Relaxed structures from a DFT study of Ga on Pb's site in Pb2ZrTiO6 (R3m)

They can include metastable forms and reference structures, such as a clean host or a free molecule. Learned potentials proposed many of the starting structures, and made any amorphous part.

A periodic cell (GaO36Pb11Ti6Zr6, charge +1), relaxed in DD-RSH-CAM:
60
Lattice="5.7339 -6.621 -4.7477 -2.867 8.2762 -4.7477 5.7339 6.621 4.7477" pbc="T T T"
O 4.183 2.386 -7.785
Ti 2.864 1.671 -6.256
O 5.805 -1.636 -5.353
O 2.984 3.298 -5.374
O 4.328 0.875 -5.334
O 7.078 5.743 -5.301
O 1.363 5.794 -5.313
O 4.259 5.836 -5.344
Pb 5.646 3.229 -4.775
Pb -0.013 3.362 -4.711
Ga -1.711 7.6 -4.262
Zr 5.642 0.001 -3.89
Zr 8.528 4.868 -3.875
Zr 2.929 4.98 -3.907
O 8.675 6.744 -2.996
O 7.193 -0.878 -2.92
O 5.827 1.73 -2.901
O 4.387 4.026 -2.895
O 1.38 4.128 -2.924
O 2.834 6.687 -2.863
O 4.246 8.975 -2.914
O 4.16 -0.87 -2.83
O 7.102 4.065 -2.804
O 1.534 9.076 -2.85
O 7.133 8.997 -2.701
Pb 5.984 -3.299 -2.489
Pb 8.362 1.642 -2.398
Pb 2.65 1.745 -2.42
Pb 0.341 6.471 -2.355
Pb 5.752 6.842 -2.447
Ti 2.997 -1.732 -1.639
Ti 8.661 -1.636 -1.452
Ti -0.066 3.264 -1.462
Ti 5.69 3.343 -1.487
Ti 2.898 8.345 -1.524
O 8.493 0.002 -0.559
O 4.297 2.438 -0.579
O 7.123 2.466 -0.562
O 1.455 2.604 -0.601
O 7.266 7.346 -0.582
O 1.505 7.43 -0.582
O 4.35 7.491 -0.594
O 2.944 9.945 -0.579
O 2.609 -0.03 -0.53
O 10.04 2.538 -0.501
O 5.752 4.918 -0.537
O 4.181 12.616 -0.521
Pb 8.35 5.05 -0.141
Pb 5.893 0.058 -0.033
Pb 2.726 5.002 -0.02
Zr 8.731 1.643 0.891
Zr 2.973 1.708 0.854
Zr 5.638 6.64 0.894
O 7.173 5.686 1.78
O 2.725 3.377 1.899
O 4.193 5.694 1.906
O 5.824 8.387 1.884
O 4.375 10.689 1.855
O 8.461 3.377 1.971
Pb 5.826 3.506 2.298

A periodic cell (GaO36Pb11Ti6Zr6, net moment 1 μB), relaxed in DD-RSH-CAM:
60
Lattice="5.7339 -6.621 -4.7477 -2.867 8.2762 -4.7477 5.7339 6.621 4.7477" pbc="T T T"
Ga 2.936 1.669 -8.856
O 4.223 2.425 -7.67
Ti 2.844 1.662 -6.099
O 5.724 -1.658 -5.343
O 4.313 0.824 -5.327
O 2.898 3.283 -5.262
O 1.429 5.816 -5.304
O 4.295 5.786 -5.339
O 7.097 5.752 -5.282
Pb 5.748 3.407 -4.738
Zr 2.846 4.957 -3.874
Zr 8.608 5.003 -3.933
Zr 5.691 0.033 -3.846
O 7.16 -0.95 -2.899
O 4.206 -0.91 -2.888
O 5.756 1.765 -2.86
O 1.343 4.125 -2.87
O 7.159 4.06 -2.902
O 4.447 4.171 -2.882
O 2.976 6.726 -2.884
O 8.683 6.757 -2.931
O 1.51 9.011 -2.856
O 7.322 9.011 -2.912
O 4.227 9.135 -2.905
Pb 5.932 -3.178 -2.448
Pb 2.618 1.537 -2.421
Pb 8.526 1.842 -2.436
Pb 5.599 6.532 -2.385
Pb -0.018 6.604 -2.391
Ti 2.906 -1.653 -1.476
Ti 8.681 -1.629 -1.479
Ti -0.006 3.311 -1.483
Ti 5.682 3.286 -1.487
Ti 2.839 8.261 -1.49
O 2.863 -0.011 -0.601
O 8.492 -0.022 -0.563
O 1.428 2.534 -0.584
O 7.155 2.506 -0.59
O 9.998 2.534 -0.605
O 5.744 4.969 -0.575
O 1.466 7.425 -0.572
O 4.317 7.465 -0.579
O 2.894 9.908 -0.591
O 4.352 12.338 -0.616
O 4.323 2.51 -0.539
O 7.216 7.452 -0.517
Pb 5.869 -0.02 -0.014
Pb 2.773 4.92 0.016
Pb 8.551 4.942 0.01
Pb 5.69 9.927 0.015
Zr 8.682 1.629 0.834
Zr 2.934 1.631 0.86
Zr 5.659 6.583 0.92
O 8.525 3.389 1.828
O 4.371 10.687 1.827
O 2.772 3.37 1.858
O 4.151 5.718 1.885
O 7.241 5.766 1.851
O 5.795 8.37 1.856
Pb 5.978 3.208 2.272

A periodic cell (GaO36Pb11Ti6Zr6, charge -1), relaxed in DD-RSH-CAM:
60
Lattice="5.7339 -6.621 -4.7477 -2.867 8.2762 -4.7477 5.7339 6.621 4.7477" pbc="T T T"
Ga 2.966 1.697 -9.22
O 4.231 2.395 -7.667
Ti 2.816 1.667 -6.191
O 5.712 -1.647 -5.358
O 4.342 0.857 -5.321
O 2.936 3.301 -5.282
O 7.066 5.73 -5.272
O 1.436 5.805 -5.318
O 4.287 5.796 -5.35
Pb 5.711 3.388 -4.754
Zr 5.681 0.031 -3.857
Zr 2.835 4.954 -3.878
Zr 8.588 5.057 -3.921
O 7.161 -0.957 -2.91
O 4.204 -0.917 -2.894
O 7.167 4.042 -2.903
O 1.352 4.098 -2.876
O 4.444 4.166 -2.889
O 2.999 6.732 -2.889
O 4.226 9.151 -2.924
O 5.742 1.76 -2.847
O 8.693 6.695 -2.804
O 1.506 9.011 -2.847
O 7.276 9.03 -2.79
Pb 3.14 11.427 -2.482
Pb 5.915 -3.218 -2.433
Pb 2.596 1.544 -2.434
Pb 8.505 1.883 -2.447
Pb 5.614 6.546 -2.376
Pb -0.151 6.683 -2.41
Ti 2.911 -1.662 -1.483
Ti 8.673 -1.637 -1.479
Ti -0.016 3.343 -1.498
Ti 5.674 3.282 -1.482
Ti 2.826 8.25 -1.49
O 2.896 -0.014 -0.611
O 8.464 -0.025 -0.557
O 7.145 2.518 -0.598
O 1.428 2.558 -0.592
O 9.984 2.572 -0.606
O 5.751 4.98 -0.578
O 4.333 7.472 -0.58
O 2.919 9.901 -0.612
O 4.372 12.327 -0.606
O 4.328 2.529 -0.522
O 1.491 7.436 -0.547
O 7.234 7.459 -0.496
Pb 5.89 -0.02 -0.025
Pb 2.76 4.913 0.018
Pb 8.535 4.939 -0.007
Pb 5.662 9.909 -0.009
Zr 8.743 1.598 0.845
Zr 2.905 1.617 0.869
Zr 5.659 6.579 0.931
O 8.518 3.379 1.828
O 4.367 10.677 1.815
O 2.766 3.366 1.864
O 4.143 5.707 1.881
O 7.251 5.766 1.856
O 5.794 8.368 1.859
